Computed properties of Li2InGaSe4 (I-4)

Li2InGaSe4 was derived from Cu2InGaSe4 (I-4) by replacing Cu by Li.

Our DFT code relaxed the cell in r2SCAN, with our DFT code's soft PAW datasets, plane waves to 500 eV, Gaussian smearing of 0.02 eV. That geometry also served for G0W0@r2SCAN (VASP). A copy was also relaxed with PBEsol (our DFT code).

Computing times, on virtual CPUs of a shared AMD EPYC server
Method | k-points | One run
r2SCAN (our DFT code) | 6×6×6 | 72 s on 1 CPU
PBEsol (our DFT code) | 6×6×6 | 56 s on 1 CPU
r2SCAN+SOC (our DFT code) | 6×6×6 | 2.4 min on 8 CPUs
TASK (GPAW) | 6×6×6 | not given
HSE06 (our DFT code) | 3×3×3 | 85 s on 1 CPU
G0W0@r2SCAN (VASP) | 3×3×3 | not given
evGW0@r2SCAN (VASP) | 3×3×3 | not given
One run is the wall time to compute the 8-atom cell from scratch, at fixed geometry with those k-points, plus any analysis of its bands, orbitals and charges, which differs between methods. Semilocal runs correct the energies, forces and stresses of HSE06 (our DFT code) for a coarse k-mesh, and a single run's time leaves them out.

The G0W0@r2SCAN gap is rough, as its basis and k-mesh aren't fully converged.

Property | r2SCAN | G0W0@r2SCAN | PBEsol
Band gap (eV) | 2.39 | 3.35 | 1.84
Formation energy (eV/atom) | −1.054 | n/a | −0.862
Volume per atom (Å³) | 24.82 | n/a | 24.40
Mean static permittivity | n/a | n/a | 8.9
Bulk modulus (GPa) | n/a | n/a | 36
Harmonic-mean electron mass (m_e) | 0.260 | n/a | 0.220

In r2SCAN the gap is direct; the valence edge is mainly Se p; the conduction edge is mainly Se p, Li s and Se s. The self-consistent evGW0@r2SCAN in the program VASP gives a band gap of 3.51 eV. TASK in the program GPAW disagrees on the harmonic-mean electron mass, giving 0.390 m_e.

At 0 K, r2SCAN finds no imaginary vibration at the zone centre.

data_Li2InGaSe4
_symmetry_space_group_name_H-M 'I-4'
_symmetry_Int_Tables_number 82
_cell_length_a 5.93
_cell_length_b 5.93
_cell_length_c 11.294
_cell_angle_alpha 90
_cell_angle_beta 90
_cell_angle_gamma 90
loop_
_atom_site_label
_atom_site_fract_x
_atom_site_fract_y
_atom_site_fract_z
Li1 0 0 0
Li2 0.5 0 0.25
Ga1 0 0.5 0.25
Se1 0.2436 0.2656 0.3692
In1 0 0 0.5